Relaxed structures: ScW

Films of ScW were cut with (100), (110) or (101) faces. Each has the bulk's composition, and bare surfaces. The in-plane lattice was held at the bulk's, and all atoms relaxed.

ScW (P4/nmm), relaxed in r2SCAN:
{"group": "P4/nmm", "origin": 2, "cell": {"a": 3.233, "c": 7.568}, "sites": [["Sc", "2c", 0.25, 0.25, 0.8262], ["W", "2c", 0.25, 0.25, 0.4084]]}

ScW (P4/nmm), relaxed in PBEsol:
{"group": "P4/nmm", "origin": 2, "cell": {"a": 3.201, "c": 7.488}, "sites": [["Sc", "2c", 0.25, 0.25, 0.8279], ["W", "2c", 0.25, 0.25, 0.4066]]}

The (100) surface of ScW (P4/nmm), 11.2 Å film, relaxed in r2SCAN:
14
Lattice="3.2331 0 0 0 7.568 0 0 0 22.6036" pbc="T T F"
Sc 0 6.211 6.411
W 0 3.191 6.729
Sc 1.617 1.25 8.048
W 1.617 4.52 8.075
W 0 3.048 9.724
Sc 0 6.296 9.689
Sc 1.617 1.257 11.302
W 1.617 4.461 11.302
W 0 3.048 12.88
Sc 0 6.296 12.914
W 1.617 4.52 14.528
Sc 1.617 1.25 14.556
W 0 3.191 15.874
Sc 0 6.211 16.192

The (100) surface of ScW (P4/nmm), 11.2 Å film, relaxed in PBEsol:
14
Lattice="3.2011 0 0 0 7.4883 0 0 0 22.6036" pbc="T T F"
Sc 0 6.133 6.444
W 0 3.146 6.761
Sc 1.601 1.225 8.071
W 1.601 4.488 8.111
W 0 3.012 9.734
Sc 0 6.247 9.703
Sc 1.601 1.238 11.302
W 1.601 4.434 11.302
W 0 3.012 12.869
Sc 0 6.247 12.901
Sc 1.601 1.225 14.532
W 1.601 4.488 14.493
W 0 3.146 15.842
Sc 0 6.133 16.16

The (110) surface of ScW (P4/nmm), 9.1 Å film, relaxed in r2SCAN:
16
Lattice="7.568 0 0 0 4.5723 0 0 0 19.7908" pbc="T T F"
Sc 1.417 1.143 6.369
Sc 6.151 3.429 6.369
W 4.401 1.143 6.615
W 3.167 3.429 6.615
Sc 6.322 1.143 8.698
Sc 1.246 3.429 8.698
W 3.05 1.143 8.768
W 4.518 3.429 8.768
W 4.518 1.143 11.023
W 3.05 3.429 11.023
Sc 1.246 1.143 11.093
Sc 6.322 3.429 11.093
W 3.167 1.143 13.176
W 4.401 3.429 13.176
Sc 6.151 1.143 13.422
Sc 1.417 3.429 13.422

The (110) surface of ScW (P4/nmm), 9.1 Å film, relaxed in PBEsol:
16
Lattice="7.4883 0 0 0 4.527 0 0 0 19.7908" pbc="T T F"
Sc 1.391 1.132 6.409
Sc 6.098 3.395 6.409
W 4.368 1.132 6.64
W 3.121 3.395 6.64
Sc 6.266 1.132 8.708
Sc 1.222 3.395 8.708
W 3.005 1.132 8.783
W 4.484 3.395 8.783
W 4.484 1.132 11.007
W 3.005 3.395 11.007
Sc 1.222 1.132 11.083
Sc 6.266 3.395 11.083
W 3.121 1.132 13.15
W 4.368 3.395 13.15
Sc 6.098 1.132 13.382
Sc 1.391 3.395 13.382

The (101) surface of ScW (P4/nmm), 11.8 Å film, relaxed in r2SCAN:
16
Lattice="8.2297 0 0 0 3.2331 0 0 0 23.8521" pbc="T T F"
W 3.029 1.617 6.802
Sc 0.724 0 7.245
Sc 5.827 1.617 7.563
W 3.619 0 8.595
W 1.621 1.617 9.473
Sc 7.513 0 10.082
Sc 4.536 1.617 10.779
W 2.229 0 11.507
W 0.277 1.617 12.345
Sc 6.201 0 13.073
Sc 3.223 1.617 13.77
W 0.885 0 14.379
W 7.117 1.617 15.257
Sc 4.909 0 16.289
Sc 1.782 1.617 16.607
W 7.708 0 17.05

The (101) surface of ScW (P4/nmm), 11.8 Å film, relaxed in PBEsol:
16
Lattice="8.1438 0 0 0 3.2011 0 0 0 23.8521" pbc="T T F"
W 3.029 1.601 6.841
Sc 0.745 0 7.273
Sc 5.781 1.601 7.613
W 3.611 0 8.646
W 1.602 1.601 9.484
Sc 7.428 0 10.095
Sc 4.504 1.601 10.804
W 2.216 0 11.522
W 0.264 1.601 12.33
Sc 6.12 0 13.048
Sc 3.197 1.601 13.757
W 0.878 0 14.368
W 7.013 1.601 15.206
Sc 4.844 0 16.239
Sc 1.736 1.601 16.579
W 7.595 0 17.011
